Relaxed structures: La9ScSn2

One point defect at a time was put into La9ScSn2: Sn vacancy; La vacancy (site 3 of 4); La vacancy (site 4 of 4). The perfect cell has 24 atoms. Its lattice was held, and the atoms relaxed.

A neutral Sn vacancy in La9ScSn2 (P4/mmm), 24-atom cell, relaxed in r2SCAN:
{"group": "I4mm", "cell": {"a": 7.166, "c": 30.692}, "sites": [["La", "4b", 0, 0.5, 0.0017], ["La", "4b", 0, 0.5, 0.1651], ["La", "4b", 0, 0.5, 0.3321], ["La", "8c", 0.2407, 0.2407, 0.7515], ["La", "8c", 0.242, 0.242, 0.5841], ["La", "8c", 0.2499, 0.2499, 0.9149], ["Sc", "2a", 0, 0, 0.502], ["Sc", "2a", 0, 0, 0.9999], ["Sn", "2a", 0, 0, 0.3303], ["Sn", "2a", 0, 0, 0.6686], ["Sn", "2a", 0, 0, 0.8316]]}

A neutral Sn vacancy in La9ScSn2 (P4/mmm), 24-atom cell, relaxed in PBEsol:
{"group": "I4mm", "cell": {"a": 7.015, "c": 29.97}, "sites": [["La", "4b", 0, 0.5, 0.0012], ["La", "4b", 0, 0.5, 0.165], ["La", "4b", 0, 0.5, 0.3327], ["La", "8c", 0.2433, 0.2433, 0.7511], ["La", "8c", 0.2448, 0.2448, 0.5842], ["La", "8c", 0.2491, 0.2491, 0.4152], ["Sc", "2a", 0, 0, 0.502], ["Sc", "2a", 0, 0, 0.9999], ["Sn", "2a", 0, 0, 0.3311], ["Sn", "2a", 0, 0, 0.668], ["Sn", "2a", 0, 0, 0.8318]]}

A neutral La vacancy (site 3 of 4) in La9ScSn2 (P4/mmm), 24-atom cell, relaxed in r2SCAN:
{"group": "I4mm", "cell": {"a": 7.166, "c": 30.692}, "sites": [["La", "2a", 0, 0, 0.3292], ["La", "2a", 0, 0, 0.5193], ["La", "2a", 0, 0, 0.6654], ["La", "2a", 0, 0, 0.8301], ["La", "2a", 0, 0, 0.9899], ["La", "8c", 0.2296, 0.2296, 0.0925], ["La", "8c", 0.2391, 0.2391, 0.2439], ["La", "8c", 0.2424, 0.2424, 0.4143], ["Sc", "4b", 0, 0.5, 0.0027], ["Sn", "4b", 0, 0.5, 0.1677], ["Sn", "4b", 0, 0.5, 0.3277]]}

A neutral La vacancy (site 3 of 4) in La9ScSn2 (P4/mmm), 24-atom cell, relaxed in PBEsol:
{"group": "I4mm", "cell": {"a": 7.015, "c": 29.97}, "sites": [["La", "2a", 0, 0, 0.3307], ["La", "2a", 0, 0, 0.5127], ["La", "2a", 0, 0, 0.6664], ["La", "2a", 0, 0, 0.8309], ["La", "2a", 0, 0, 0.9953], ["La", "8c", 0.2358, 0.2358, 0.0906], ["La", "8c", 0.24, 0.24, 0.2448], ["La", "8c", 0.2467, 0.2467, 0.4148], ["Sc", "4b", 0, 0.5, 0.0021], ["Sn", "4b", 0, 0.5, 0.1672], ["Sn", "4b", 0, 0.5, 0.3287]]}

A neutral La vacancy (site 4 of 4) in La9ScSn2 (P4/mmm), 24-atom cell, relaxed in r2SCAN:
23
Lattice="-5.0675 5.0675 0 -5.0675 -5.0675 0 -5.0675 0 15.3459" pbc="T T T"
La -5.076 -4.596 0.733
La -7.053 -0.455 2.625
La -3.099 -0.455 2.625
La -5.076 2.626 2.635
La -10.143 0.502 4.61
Sn -7.742 -2.527 5.227
La -5.076 -0.054 5.241
Sn -7.477 2.541 5.227
La -12.593 0.028 7.604
La -7.694 0.028 7.604
La -10.143 -2.388 7.709
La -10.143 2.413 7.686
La -5.076 -0.027 10.098
Sn -7.612 -2.542 10.173
Sn -7.608 2.526 10.173
La -10.143 -0.039 10.38
La -10.143 -2.497 12.63
La -10.143 2.513 12.704
La -12.964 0.028 12.834
La -7.323 0.028 12.834
La -10.143 -0.184 14.915
Sc -12.237 2.526 15.3
Sc -8.05 2.526 15.3

A neutral La vacancy (site 4 of 4) in La9ScSn2 (P4/mmm), 24-atom cell, relaxed in PBEsol:
23
Lattice="-4.9605 4.9605 0 -4.9605 -4.9605 0 -4.9605 0 14.985" pbc="T T T"
La -4.969 -4.454 0.654
La -6.981 -0.361 2.544
La -2.957 -0.361 2.544
La -4.969 2.569 2.519
La -9.929 0.277 4.621
Sn -7.563 -2.516 5.048
Sn -7.335 2.445 5.048
La -4.969 -0.069 5.053
La -12.367 -0.016 7.445
La -7.492 -0.016 7.445
La -9.929 -2.382 7.534
La -9.929 2.369 7.501
La -4.969 -0.027 9.91
Sn -7.455 -2.488 9.954
Sn -7.443 2.473 9.954
La -9.929 -0.007 10.127
La -9.929 -2.468 12.404
La -9.929 2.503 12.417
La -12.599 0.034 12.497
La -7.259 0.034 12.497
La -9.929 -0.119 14.706
Sc -12.033 2.524 14.908
Sc -7.826 2.524 14.908
